Relaxed structures from a DFT study of S on O's site in HfO2 (P42/nmc)

They can include metastable forms and reference structures, such as a clean host or a free molecule. Learned potentials proposed many of the starting structures, and made any amorphous part.

A periodic cell (Hf20O39S, charge -1, net moment 1 μB), relaxed in DD-RSH-CAM:
60
Lattice="3.5764 7.1528 -5.2019 3.5764 7.1528 5.2019 7.1528 -3.5764 -5.2019" pbc="T T T"
O 9.83 2.572 -8.09
O 8.234 4.552 -7.628
Hf 6.457 4.514 -6.611
Hf 9.912 4.347 -6.439
O 10.073 6.208 -5.72
O 9.679 2.543 -5.541
O 6.28 2.804 -5.462
O 6.198 6.141 -5.277
O 8.172 7.876 -5.06
O 7.937 0.798 -5.009
O 8.127 4.514 -5.034
O 11.588 8.004 -4.929
O 4.169 4.448 -4.705
Hf 8.015 2.694 -3.968
Hf 11.574 6.168 -4.018
Hf 8.113 9.656 -4.011
Hf 11.638 9.808 -4.005
Hf 7.886 6.231 -3.862
Hf 8.349 -0.722 -3.655
Hf 4.411 2.645 -3.747
Hf 4.569 6.089 -3.671
O 6.343 -0.573 -3.105
O 9.751 5.986 -3.144
O 9.825 2.849 -3.045
O 6.25 2.493 -2.939
O 2.59 2.744 -2.803
O 9.817 9.981 -2.843
O 6.553 10.053 -2.669
O 6.257 6.198 -2.586
O 8.194 0.957 -2.359
O 7.828 4.355 -2.447
O 8.085 8.018 -2.449
O 11.447 8.006 -2.391
O 4.406 1.007 -2.321
O 4.542 8.179 -2.257
O 4.459 4.413 -2.157
O 8.109 12.048 -2.01
Hf 9.707 4.45 -1.634
Hf 6.295 0.859 -1.428
Hf 2.486 4.393 -1.384
Hf 6.332 8.05 -1.264
Hf 2.688 0.83 -1.207
Hf 9.775 8.15 -1.23
Hf 6.224 4.523 -1.068
Hf 6.322 11.615 -1.138
O 9.313 6.288 -0.639
O 9.413 2.714 -0.467
O 6.217 2.602 -0.278
O 2.823 2.728 -0.175
O 6.126 9.759 -0.192
O 6.278 6.362 -0.109
O 8.04 8.177 0.232
S 0.513 0.943 0.259
O 7.817 4.468 0.306
O 4.369 7.904 0.264
O 4.68 4.461 0.511
Hf 8.156 6.269 1.196
Hf 4.608 6.243 1.479
O 6.431 6.29 2.47
O 4.546 8.024 2.8

A periodic cell (Hf20O39S, charge -2), relaxed in DD-RSH-CAM:
60
Lattice="3.5764 7.1528 -5.2019 3.5764 7.1528 5.2019 7.1528 -3.5764 -5.2019" pbc="T T T"
O 9.85 2.574 -8.093
O 8.245 4.53 -7.63
Hf 6.465 4.496 -6.632
Hf 9.899 4.337 -6.415
O 10.157 6.22 -5.783
O 9.59 2.526 -5.553
O 6.334 2.809 -5.466
O 6.177 6.072 -5.235
O 8.241 7.825 -5.141
S 7.613 -2.634 -4.96
O 7.932 0.74 -5.018
O 8.151 4.548 -5.034
O 11.628 8.006 -4.919
O 4.134 4.479 -4.671
Hf 8.019 2.695 -3.972
Hf 11.565 6.141 -4.048
Hf 8.097 9.602 -4.034
Hf 11.636 9.814 -3.992
Hf 7.849 6.261 -3.844
Hf 8.386 -0.777 -3.658
Hf 4.373 2.662 -3.746
Hf 4.617 6.151 -3.643
O 9.746 5.979 -3.172
O 6.343 -0.57 -3.145
O 9.835 2.853 -3.057
O 6.237 2.436 -2.985
O 9.794 10.018 -2.855
O 2.562 2.821 -2.841
O 6.587 10.053 -2.623
O 6.28 6.161 -2.491
O 8.179 8.005 -2.486
O 8.216 0.933 -2.383
O 4.356 1.011 -2.35
O 7.805 4.315 -2.444
O 11.435 8.07 -2.402
O 4.533 8.15 -2.248
O 4.475 4.408 -2.142
O 8.098 12.078 -1.967
Hf 9.702 4.453 -1.68
Hf 6.28 0.864 -1.481
Hf 2.483 4.399 -1.42
Hf 6.402 8.08 -1.391
Hf 9.808 8.141 -1.194
Hf 2.689 0.786 -1.06
Hf 6.306 11.623 -1.102
Hf 6.208 4.562 -1.002
O 9.273 6.277 -0.662
O 9.354 2.739 -0.492
O 6.213 2.594 -0.291
O 2.844 2.743 -0.186
O 6.117 9.719 -0.197
O 6.264 6.437 -0.067
O 8.077 8.213 0.194
O 7.775 4.495 0.349
O 4.254 7.868 0.306
O 4.685 4.471 0.538
Hf 8.137 6.315 1.197
Hf 4.639 6.257 1.523
O 6.451 6.261 2.517
O 4.58 8.038 2.815

A periodic cell (Hf20O39S, charge -3, net moment 1 μB), relaxed in DD-RSH-CAM:
60
Lattice="3.5764 7.1528 -5.2019 3.5764 7.1528 5.2019 7.1528 -3.5764 -5.2019" pbc="T T T"
O 9.687 2.374 -8.116
O 8.029 4.106 -7.365
Hf 6.235 4.54 -6.591
Hf 9.815 4.417 -6.409
O 10.163 2.56 -5.584
O 6.657 6.22 -5.635
O 9.952 6.254 -5.512
O 13.297 9.9 -5.502
O 6.311 2.82 -5.399
O 8.335 0.98 -5.026
O 4.444 4.462 -4.938
O 8.325 8.014 -4.861
O 11.552 8.114 -4.903
O 8.334 4.375 -4.797
Hf 11.586 6.322 -3.977
Hf 7.69 -0.52 -3.855
Hf 8.031 6.218 -3.929
Hf 7.948 9.825 -3.943
Hf 11.499 9.935 -3.893
Hf 7.945 2.633 -3.822
Hf 4.673 2.66 -3.845
Hf 4.36 6.024 -3.644
O 2.705 2.688 -3.023
O 6.279 6.03 -2.955
O 6.13 9.864 -2.988
O 9.806 2.587 -2.935
O 9.824 6.111 -2.932
O 6.1 -1.169 -2.799
O 9.722 9.791 -2.816
O 6.284 2.881 -2.699
O 4.562 0.962 -2.428
O 7.962 7.992 -2.37
O 7.981 0.917 -2.305
O 11.439 7.91 -2.332
O 8.01 11.659 -2.294
O 8.089 4.431 -2.213
O 4.468 4.452 -2.249
O 4.396 7.717 -2.24
Hf 2.696 0.968 -1.532
Hf 2.544 4.363 -1.408
Hf 9.912 4.526 -1.414
Hf 6.15 8.186 -1.358
Hf 9.712 8.188 -1.267
Hf 6.237 11.739 -1.311
Hf 6.228 0.949 -1.173
Hf 6.294 4.538 -1.201
O 3.287 2.698 -0.501
O 6.306 6.401 -0.353
O 5.994 9.954 -0.429
O 9.729 6.335 -0.336
O 6.384 2.706 -0.233
O 7.835 8.275 0.098
O 4.493 8.084 0.244
S 1.128 0.936 0.317
O 4.85 4.47 0.434
O 7.951 4.593 0.413
Hf 4.465 6.276 1.21
Hf 8.095 6.514 1.164
O 6.354 6.237 2.256
O 4.474 7.867 2.704

A periodic cell (Hf20O39S, charge -4), relaxed in DD-RSH-CAM:
60
Lattice="3.5764 7.1528 -5.2019 3.5764 7.1528 5.2019 7.1528 -3.5764 -5.2019" pbc="T T T"
O 9.699 2.444 -8.104
O 9.676 6.014 -7.948
O 8.008 4.116 -7.366
Hf 6.212 4.575 -6.574
Hf 9.794 4.365 -6.426
O 10.175 2.531 -5.584
O 6.715 6.258 -5.636
O 6.292 2.783 -5.466
O 9.938 6.202 -5.464
O 13.298 9.901 -5.532
O 8.276 0.997 -5.09
O 4.54 4.498 -4.915
O 11.613 8.05 -4.942
O 8.327 4.366 -4.798
O 8.395 8.028 -4.813
Hf 7.668 -0.505 -3.909
Hf 4.679 2.643 -3.907
Hf 8.04 6.209 -3.93
Hf 11.573 6.305 -3.914
Hf 7.912 9.824 -3.903
Hf 11.495 9.881 -3.909
Hf 7.932 2.617 -3.842
Hf 4.379 6.008 -3.601
O 9.781 2.448 -3.007
O 2.723 2.717 -3.042
O 6.074 9.896 -2.994
O 6.307 6.043 -2.928
O 9.707 9.799 -2.865
O 6.278 2.983 -2.78
O 9.814 6.246 -2.848
O 4.513 0.989 -2.409
O 7.924 8.055 -2.37
O 11.439 8.083 -2.445
O 7.931 0.914 -2.328
O 7.989 11.62 -2.272
O 4.461 4.481 -2.191
O 8.154 4.461 -2.211
O 4.4 7.722 -2.213
Hf 2.601 1.053 -1.538
Hf 2.508 4.304 -1.438
Hf 9.955 4.617 -1.317
Hf 6.142 8.175 -1.319
Hf 9.714 8.169 -1.349
Hf 6.17 11.744 -1.339
Hf 6.192 0.857 -1.2
Hf 6.331 4.511 -1.208
O 3.319 2.707 -0.471
O 6.122 9.948 -0.411
O 6.495 2.658 -0.333
O 6.309 6.379 -0.34
O 9.677 6.381 -0.266
O 7.848 8.215 0.108
O 4.533 8.086 0.269
S 1.149 0.897 0.353
O 7.97 4.584 0.434
O 4.935 4.429 0.466
Hf 4.442 6.23 1.202
Hf 8.059 6.494 1.211
O 6.318 6.222 2.275
O 4.399 7.788 2.684

A periodic cell (Hf20O39S, charge +1, net moment 1 μB), relaxed in DD-RSH-CAM:
60
Lattice="3.5764 7.1528 -5.2019 3.5764 7.1528 5.2019 7.1528 -3.5764 -5.2019" pbc="T T T"
O 9.602 2.571 -7.928
O 7.98 4.467 -7.647
Hf 6.288 4.407 -6.48
Hf 9.738 4.457 -6.499
O 6.685 6.216 -5.734
O 6.241 2.608 -5.516
O 10.002 2.732 -5.404
O 9.875 6.177 -5.378
O 13.364 9.823 -5.357
O 8.091 4.382 -4.996
O 4.534 4.504 -4.999
O 8.178 8.059 -5
O 8.239 1.01 -4.824
O 11.546 8.027 -4.817
Hf 4.502 2.633 -3.991
Hf 7.938 6.244 -3.985
Hf 7.976 9.844 -3.975
Hf 11.523 9.915 -3.985
Hf 8.074 2.782 -3.797
Hf 11.57 6.287 -3.765
Hf 7.936 -0.575 -3.728
Hf 4.217 5.995 -3.671
O 2.727 2.499 -2.988
O 6.248 2.897 -2.962
O 6.163 6 -3.039
O 9.794 9.701 -2.897
O 6.216 9.966 -2.899
O 9.894 2.758 -2.783
O 9.725 6.204 -2.805
O 6.247 -0.941 -2.73
O 4.722 0.963 -2.481
O 7.873 7.98 -2.452
O 8.034 4.453 -2.369
O 8.127 11.69 -2.377
O 8.03 0.987 -2.252
O 4.321 4.426 -2.326
O 11.567 7.779 -2.166
O 4.413 7.852 -2.234
Hf 2.952 0.927 -1.487
Hf 6.178 4.477 -1.398
Hf 9.661 8.017 -1.423
Hf 9.7 4.519 -1.279
Hf 6.373 11.685 -1.32
Hf 2.579 4.519 -1.19
Hf 6.178 8.097 -1.225
Hf 6.305 0.827 -1.124
O 2.999 2.734 -0.399
O 6.282 6.261 -0.383
O 6.354 2.711 -0.312
O 6.342 9.921 -0.338
O 9.886 6.346 -0.156
O 8.012 8.033 0.147
O 8.096 4.532 0.202
S 1.23 0.881 0.35
O 4.615 4.491 0.269
O 4.631 8.097 0.426
Hf 4.505 6.24 1.257
Hf 8.079 6.293 1.258
O 6.305 6.513 2.189
O 4.482 8.151 3.228

A periodic cell (Hf20O39S, charge -3, net moment 1 μB), relaxed in DD-RSH-CAM:
60
Lattice="3.5764 7.1528 -5.2019 3.5764 7.1528 5.2019 7.1528 -3.5764 -5.2019" pbc="T T T"
O 9.865 2.541 -8.081
O 8.255 4.504 -7.624
Hf 6.483 4.497 -6.632
Hf 9.923 4.303 -6.43
O 10.148 6.191 -5.8
O 9.6 2.497 -5.546
O 6.299 2.818 -5.449
O 6.206 6.105 -5.305
O 8.245 7.813 -5.142
O 7.919 0.734 -5.025
O 8.163 4.515 -5.047
O 11.549 8.022 -4.925
O 4.012 4.473 -4.701
Hf 11.556 6.142 -4.068
Hf 8.023 2.706 -3.967
Hf 8.113 9.585 -4.046
Hf 11.656 9.829 -3.985
Hf 7.8 6.209 -3.832
Hf 8.387 -0.798 -3.662
Hf 4.461 2.74 -3.729
Hf 4.692 6.079 -3.651
O 6.341 -0.577 -3.151
O 9.732 5.96 -3.18
O 6.285 2.372 -2.967
O 9.833 2.839 -3.036
O 2.574 2.831 -2.879
O 9.802 10.026 -2.853
O 6.606 10.058 -2.645
O 8.202 8.016 -2.501
O 8.216 0.896 -2.388
O 4.367 1.01 -2.368
O 7.806 4.307 -2.425
O 6.313 6.219 -2.385
O 11.423 8.066 -2.406
O 4.547 8.182 -2.245
O 4.487 4.361 -2.122
O 8.108 12.081 -1.964
Hf 9.71 4.468 -1.678
Hf 6.296 0.852 -1.454
Hf 2.475 4.388 -1.443
Hf 6.426 8.112 -1.408
Hf 9.802 8.149 -1.19
Hf 2.706 0.797 -1.075
Hf 6.298 11.636 -1.131
Hf 6.211 4.601 -0.963
O 9.263 6.289 -0.656
O 9.299 2.748 -0.506
O 6.193 2.615 -0.299
O 6.018 9.735 -0.256
O 2.85 2.745 -0.194
O 6.253 6.48 -0.013
O 8.063 8.258 0.184
S 0.47 0.898 0.253
O 4.21 7.852 0.324
O 7.764 4.523 0.379
O 4.696 4.481 0.551
Hf 8.127 6.371 1.208
Hf 4.646 6.262 1.535
O 6.463 6.254 2.524
O 4.59 8.044 2.807

A periodic cell (Hf20O39S, charge -4), relaxed in DD-RSH-CAM:
60
Lattice="3.5764 7.1528 -5.2019 3.5764 7.1528 5.2019 7.1528 -3.5764 -5.2019" pbc="T T T"
O 9.886 2.512 -8.093
O 8.234 4.366 -7.576
Hf 6.477 4.492 -6.585
Hf 9.942 4.277 -6.444
O 10.14 6.167 -5.805
O 9.623 2.478 -5.536
O 6.306 2.786 -5.443
O 6.22 6.153 -5.336
O 8.212 4.516 -5.059
O 8.251 7.797 -5.142
O 7.915 0.722 -5.035
O 11.47 8.045 -4.92
Hf 11.566 6.16 -4.08
Hf 8.115 9.569 -4.056
Hf 7.992 2.764 -3.959
Hf 11.65 9.866 -3.957
Hf 7.775 6.154 -3.816
Hf 8.382 -0.809 -3.671
Hf 4.575 2.841 -3.719
Hf 4.731 5.984 -3.673
O 9.744 5.954 -3.167
O 6.316 -0.622 -3.144
O 9.834 2.816 -3.002
O 6.34 2.311 -2.919
O 2.595 2.855 -2.929
O 9.771 10.001 -2.831
O 6.627 10.086 -2.68
O 8.196 8.002 -2.517
O 8.198 0.836 -2.374
O 4.383 1.009 -2.39
O 7.849 4.31 -2.367
O 6.302 6.232 -2.356
O 11.422 8.062 -2.417
O 4.549 8.198 -2.252
O 4.48 4.363 -2.088
O 8.116 12.094 -1.958
Hf 9.75 4.483 -1.662
Hf 2.466 4.381 -1.451
Hf 6.309 0.835 -1.417
Hf 6.423 8.144 -1.434
Hf 9.8 8.148 -1.219
Hf 6.277 11.672 -1.177
Hf 2.734 0.812 -1.104
Hf 6.222 4.623 -0.948
O 9.258 6.296 -0.641
O 9.248 2.765 -0.496
O 6.178 2.637 -0.305
O 5.916 9.767 -0.34
O 2.862 2.738 -0.218
O 6.237 6.518 -0.01
O 8.043 8.312 0.157
S 0.483 0.855 0.251
O 4.186 7.849 0.342
O 7.732 4.567 0.436
O 7.511 11.625 0.454
O 4.715 4.486 0.565
Hf 8.107 6.474 1.196
Hf 4.651 6.258 1.536
O 6.487 6.227 2.521
O 4.62 8.043 2.801
